Relaxed structures: TaSe2

A uniaxial stress strained TaSe2 along [1-100]. Positive strain is tensile. The atoms and the rest of the lattice relaxed, so that the only stress is the imposed one.

TaSe2 (P63/mmc), -1.6% uniaxial strain along [1-100], relaxed in r2SCAN+D3(BJ) (our DFT code):
{"group": "Cmcm", "cell": {"a": 3.468, "b": 5.875, "c": 12.991}, "sites": [["Se", "8f", 0, 0.3311, 0.1218], ["Ta", "4c", 0, 0.3342, 0.75]]}

TaSe2 (P63/mmc), -1.6% uniaxial strain along [1-100], relaxed in rVV10 (our DFT code):
{"group": "Cmcm", "cell": {"a": 3.517, "b": 5.958, "c": 13.096}, "sites": [["Se", "8f", 0, 0.3305, 0.1203], ["Ta", "4c", 0, 0.3347, 0.75]]}

TaSe2 (P63/mmc), -1.6% uniaxial strain along [1-100], relaxed in HSE06+D3(BJ) (our DFT code):
{"group": "Cmcm", "cell": {"a": 3.412, "b": 5.78, "c": 12.472}, "sites": [["Se", "8f", 0, 0.3271, 0.1163], ["Ta", "4c", 0, 0.3388, 0.75]]}

TaSe2 (P63/mmc), -1.6% uniaxial strain along [1-100], relaxed in rev-vdW-DF2 (CP2K):
{"group": "Cmcm", "cell": {"a": 3.48, "b": 5.894, "c": 13.125}, "sites": [["Se", "8f", 0, 0.327, 0.1213], ["Ta", "4c", 0, 0.3383, 0.75]]}

TaSe2 (P63/mmc), -0.8% uniaxial strain along [1-100], relaxed in r2SCAN+D3(BJ) (our DFT code):
{"group": "Cmcm", "cell": {"a": 3.457, "b": 5.923, "c": 12.983}, "sites": [["Se", "8f", 0, 0.3313, 0.122], ["Ta", "4c", 0, 0.3347, 0.75]]}

TaSe2 (P63/mmc), -0.8% uniaxial strain along [1-100], relaxed in rVV10 (our DFT code):
{"group": "Cmcm", "cell": {"a": 3.506, "b": 6.006, "c": 13.084}, "sites": [["Se", "8f", 0, 0.3317, 0.1204], ["Ta", "4c", 0, 0.3343, 0.75]]}

TaSe2 (P63/mmc), -0.8% uniaxial strain along [1-100], relaxed in HSE06+D3(BJ) (our DFT code):
{"group": "Cmcm", "cell": {"a": 3.401, "b": 5.827, "c": 12.469}, "sites": [["Se", "8f", 0, 0.3312, 0.1164], ["Ta", "4c", 0, 0.335, 0.75]]}

TaSe2 (P63/mmc), -0.8% uniaxial strain along [1-100], relaxed in rev-vdW-DF2 (CP2K):
{"group": "Cmcm", "cell": {"a": 3.469, "b": 5.942, "c": 13.117}, "sites": [["Se", "8f", 0, 0.3296, 0.1214], ["Ta", "4c", 0, 0.3364, 0.75]]}

TaSe2 (P63/mmc), +0.8% uniaxial strain along [1-100], relaxed in r2SCAN+D3(BJ) (our DFT code):
{"group": "Cmcm", "cell": {"a": 3.438, "b": 6.019, "c": 12.965}, "sites": [["Se", "8f", 0, 0.3348, 0.6222], ["Ta", "4c", 0, 0.3325, 0.25]]}

TaSe2 (P63/mmc), +0.8% uniaxial strain along [1-100], relaxed in rVV10 (our DFT code):
{"group": "Cmcm", "cell": {"a": 3.487, "b": 6.103, "c": 13.059}, "sites": [["Se", "8f", 0, 0.3348, 0.6206], ["Ta", "4c", 0, 0.3326, 0.25]]}

TaSe2 (P63/mmc), +0.8% uniaxial strain along [1-100], relaxed in HSE06+D3(BJ) (our DFT code):
{"group": "Cmcm", "cell": {"a": 3.382, "b": 5.921, "c": 12.455}, "sites": [["Se", "8f", 0, 0.3352, 0.6167], ["Ta", "4c", 0, 0.3319, 0.25]]}

TaSe2 (P63/mmc), +0.8% uniaxial strain along [1-100], relaxed in rev-vdW-DF2 (CP2K):
{"group": "Cmcm", "cell": {"a": 3.449, "b": 6.038, "c": 13.094}, "sites": [["Se", "8f", 0, 0.3353, 0.6216], ["Ta", "4c", 0, 0.3321, 0.25]]}

TaSe2 (P63/mmc), +1.6% uniaxial strain along [1-100], relaxed in r2SCAN+D3(BJ) (our DFT code):
{"group": "Cmcm", "cell": {"a": 3.43, "b": 6.067, "c": 12.955}, "sites": [["Se", "8f", 0, 0.3364, 0.6223], ["Ta", "4c", 0, 0.3315, 0.25]]}

TaSe2 (P63/mmc), +1.6% uniaxial strain along [1-100], relaxed in rVV10 (our DFT code):
{"group": "Cmcm", "cell": {"a": 3.478, "b": 6.152, "c": 13.045}, "sites": [["Se", "8f", 0, 0.3364, 0.6207], ["Ta", "4c", 0, 0.3316, 0.25]]}

TaSe2 (P63/mmc), +1.6% uniaxial strain along [1-100], relaxed in HSE06+D3(BJ) (our DFT code):
{"group": "Cmcm", "cell": {"a": 3.374, "b": 5.968, "c": 12.448}, "sites": [["Se", "8f", 0, 0.3369, 0.6169], ["Ta", "4c", 0, 0.3308, 0.25]]}

TaSe2 (P63/mmc), +1.6% uniaxial strain along [1-100], relaxed in rev-vdW-DF2 (CP2K):
{"group": "Cmcm", "cell": {"a": 3.441, "b": 6.086, "c": 13.083}, "sites": [["Se", "8f", 0, 0.3368, 0.6217], ["Ta", "4c", 0, 0.3312, 0.25]]}

TaSe2 (P63/mmc), +1.6% uniaxial strain along [1-100], other dimensions held, relaxed in r2SCAN+D3(BJ) (our DFT code):
{"group": "Cmcm", "cell": {"a": 3.447, "b": 6.067, "c": 12.974}, "sites": [["Se", "8f", 0, 0.3356, 0.6227], ["Ta", "4c", 0, 0.332, 0.25]]}

TaSe2 (P63/mmc), +1.6% uniaxial strain along [1-100], other dimensions held, relaxed in rVV10 (our DFT code):
{"group": "Cmcm", "cell": {"a": 3.496, "b": 6.152, "c": 13.067}, "sites": [["Se", "8f", 0, 0.3353, 0.6211], ["Ta", "4c", 0, 0.3324, 0.25]]}

TaSe2 (P63/mmc), +1.6% uniaxial strain along [1-100], other dimensions held, relaxed in HSE06+D3(BJ) (our DFT code):
{"group": "Cmcm", "cell": {"a": 3.392, "b": 5.968, "c": 12.464}, "sites": [["Se", "8f", 0, 0.336, 0.6172], ["Ta", "4c", 0, 0.3314, 0.25]]}

TaSe2 (P63/mmc), +1.6% uniaxial strain along [1-100], other dimensions held, relaxed in rev-vdW-DF2 (CP2K):
{"group": "Cmcm", "cell": {"a": 3.458, "b": 6.086, "c": 13.106}, "sites": [["Se", "8f", 0, 0.3362, 0.6221], ["Ta", "4c", 0, 0.3315, 0.25]]}
